Computed properties of Pd8Ge3Si (Pmm2)

This crystal was modelled from Ni8Ge3Si (Pmm2; itself made from Ni2Ge by substitution) by replacing Ni by Pd.

How was it computed?
Structure relaxed by r2SCAN in the program VASP. Relaxed separately: PBEsol (VASP) and the machine-learned potential MACE-MPA-0.

Computing times, on virtual CPUs of a shared Intel Xeon server
Method | k-points | One run
r2SCAN (VASP) | 8×7×5 | 3.4 min on 8 CPUs
PBEsol (VASP) | 8×7×5 | 3.4 min on 2 CPUs
LAK (VASP) | 8×7×5 | 6.2 min on 4 CPUs
MACE-MPA-0 | n/a | under 1 s on 1 CPU
One run is the wall time to compute the 12-atom cell from scratch, at fixed geometry with those k-points, plus any analysis of its bands, orbitals and charges, which differs between methods.

A machine-learned potential finds that this structure, once disturbed, distorts and gains at least 79 meV per atom. The density of states is a broadened average over interpolated bands, and can be 20% or more from the value at the Fermi level itself.

What does the calculation predict?
Property | Method and value
Formation energy (eV/atom) | r2SCAN gives −0.401, PBEsol gives −0.471, MACE-MPA-0 gives −0.448
Volume per atom (Å³) | r2SCAN gives 14.80, PBEsol gives 14.44, MACE-MPA-0 gives 15.16
Density of states within 0.4 eV of E_F (states/eV per atom) | r2SCAN gives 0.43, PBEsol gives 0.45

It has no band gap in r2SCAN.

What is known of its stability?
At 0 K, MACE-MPA-0 finds it unstable, with imaginary vibration at the zone centre (down to 80i cm⁻¹).

Where are the atoms?
The crystal is orthorhombic (Pmm2). Its primitive cell in extended XYZ format, in Å:
12
Lattice="0 4.3716 0 5.6656 0 0 0 0 -7.1707" pbc="T T T"
Si 2.833 0 -4.911
Pd 2.833 2.186 -6
Pd 0 0 -4.709
Pd 4.233 0 -7.142
Pd 1.432 0 -7.142
Pd 2.833 0 -2.52
Pd 0 2.186 -1.132
Pd 4.245 2.186 -3.596
Pd 1.421 2.186 -3.596
Ge 0 2.186 -5.872
Ge 0 0 -2.284
Ge 2.833 2.186 -1.29